Crystal record: InNiF4 (Pbcn)

The starting structure is that of LiInF4 (Pbcn), with Li replaced by Ni.

VASP relaxed the atoms and the lattice in PBE+U, with PBE PAW potentials (F, Ni_pv, In_d), a 520 eV cutoff, Gaussian smearing of 0.05 eV, U = 6.2 eV on Ni d and 5×2×4 k-points along the computed cell's own vectors. r2SCAN was run once at that geometry, with no U, from the same starting spins. The spins are collinear and spin–orbit coupling is left out, so no moment has an orbital part. An atom's moment is the part within a sphere round it, so the atoms' moments needn't add up to the cell's. In a test, such moments on V to Ni lay typically 0.2 to 0.4 μB from measured ordered moments. In a test, a search of spin orders like the one below ended with antiparallel spins for three in four known antiferromagnets, and with parallel ones for seven in eight ferromagnets.

Computing times, on virtual CPUs of a shared server
Method | k-points | Work | Runs | Total CPU time
PBE+U (VASP) | 5×2×4 | 1 cell of 24 atoms, relaxed | 12 | 15 h
r2SCAN (VASP) | 5×2×4 | 1 cell of 24 atoms, fixed geometry | 1 | 2.7 h
A total includes any relaxation, mostly from another method's geometry, and further runs for band edges, spin states, other properties or references, whose cells and meshes can differ.

A machine-learned potential finds that the relaxed structure, once disturbed, distorts and gains about 35 meV per atom or more. The PBE+U formation energy is against the pure elements, each relaxed by the same method but with no U on Ni. It includes the fitted corrections of Wang et al. (2021) that the Materials Project uses: −0.462 eV for each F and −2.541 eV for each Ni. In a test on known compounds, such values lay typically 0.05 eV per atom from measured enthalpies, and over 0.18 in one case of ten. It doesn't show whether the crystal is stable against other compounds.

Property | Method and value
Net spin moment of the 24-atom cell | PBE+U gives 0.00 μB, r2SCAN gives 0.00 μB
Formation energy | PBE+U gives −2.348 eV/atom
Volume | PBE+U gives 14.39 Å³ per atom

In PBE+U the state given has antiparallel spins that cancel, and a gap at the computed k-points. Its spins started with sizes of 3 μB on Ni. The crystal was first relaxed from a start with parallel spins, and two other patterns of signs were then tried at that geometry. The lower lay 13 meV per atom of Ni below the first state, so it was relaxed in its turn and is the one given. The first had parallel spins, with a net moment of 7.26 μB for this cell. An order that wasn't tried may lie lower. The relaxation kept the symmetry of the atoms and their starting spins. Any distortions of under 0.02 Å were then averaged out.

The crystal is orthorhombic (Pbcn). Its 24-atom cell in POSCAR format:
InNiF4
1.0
5.1297 0 0
0 12.7126 0
0 0 5.2955
F Ni In
16 4 4
Direct
0.2164 0.9501 0.4303
0.7821 0.1807 0.0927
0.2821 0.3193 0.9073
0.7179 0.3193 0.5927
0.7164 0.5499 0.5697
0.2836 0.4501 0.4303
0.7836 0.9501 0.0697
0.2836 0.5499 0.9303
0.2164 0.0499 0.9303
0.7836 0.0499 0.5697
0.2179 0.8193 0.9073
0.7164 0.4501 0.0697
0.7821 0.8193 0.5927
0.2821 0.6807 0.4073
0.7179 0.6807 0.0927
0.2179 0.1807 0.4073
0 0.9367 0.75
0.5 0.5633 0.25
0 0.0633 0.25
0.5 0.4367 0.75
0 0.6706 0.75
0.5 0.1706 0.75
0 0.3294 0.25
0.5 0.8294 0.25

Spin moments in μB, in the same order of atoms:
PBE+U: 0.02 0.02 −0.02 −0.02 −0.02 −0.02 0.02 −0.02 0.02 0.02 0.02 −0.02 0.02 −0.02 −0.02 0.02 1.82 −1.82 1.82 −1.82 0.21 −0.21 0.21 −0.21
r2SCAN: 0.03 0.03 −0.03 −0.03 −0.03 −0.03 0.03 −0.03 0.03 0.03 0.03 −0.03 0.03 −0.03 −0.03 0.03 1.71 −1.71 1.71 −1.71 0.28 −0.28 0.28 −0.28